Relaxed structures: NbSi2C3

The amount of Y in NbSi2C3 was varied, by putting it in place of one Nb atom in cells of 54 and 24 atoms. In each cell the atoms and the lattice relaxed.

Y substituting for Nb in NbSi2C3 (P3m1), 11.1% Y, relaxed in PBEsol (GPAW):
{"group": "R3m", "cell": {"a": 9.49, "c": 24.286}, "sites": [["C", "3a", 0, 0, 0.014], ["C", "3a", 0, 0, 0.3394], ["C", "3a", 0, 0, 0.6759], ["C", "9b", 0.1099, 0.5549, 0.779], ["C", "9b", 0.1109, 0.2218, 0.778], ["C", "9b", 0.111, 0.222, 0.442], ["C", "9b", 0.2097, 0.4193, 0.546], ["C", "9b", 0.2128, 0.1064, 0.5447], ["C", "9b", 0.2196, 0.4392, 0.8821], ["C", "18c", 0.0021, 0.335, 0.6739], ["Nb", "3a", 0, 0, 0.2528], ["Nb", "3a", 0, 0, 0.5877], ["Nb", "18c", 0.0111, 0.3378, 0.251], ["Si", "9b", 0.1098, 0.5549, 0.0294], ["Si", "9b", 0.1101, 0.555, 0.3647], ["Si", "9b", 0.1105, 0.2209, 0.0331], ["Si", "9b", 0.2195, 0.1097, 0.4669], ["Si", "9b", 0.2211, 0.4423, 0.4683], ["Si", "9b", 0.2215, 0.443, 0.8028], ["Y", "3a", 0, 0, 0.9201]]}

Y substituting for Nb in NbSi2C3 (P3m1), 25% Y, relaxed in PBEsol (GPAW):
{"group": "P3m1", "cell": {"a": 6.357, "c": 8.144}, "sites": [["C", "1a", 0, 0, 0.9551], ["C", "1b", "1/3", "2/3", 0.353], ["C", "1c", "2/3", "1/3", 0.6744], ["C", "3d", 0.1684, 0.3368, 0.6653], ["C", "3d", 0.3587, 0.1794, 0.3665], ["C", "3d", 0.5004, 0.0007, 0.9799], ["Nb", "3d", 0.5033, 0.0066, 0.2482], ["Si", "1b", "1/3", "2/3", 0.59], ["Si", "1c", "2/3", "1/3", 0.9109], ["Si", "3d", 0.1674, 0.3347, 0.9024], ["Si", "3d", 0.336, 0.168, 0.598], ["Y", "1a", 0, 0, 0.2358]]}
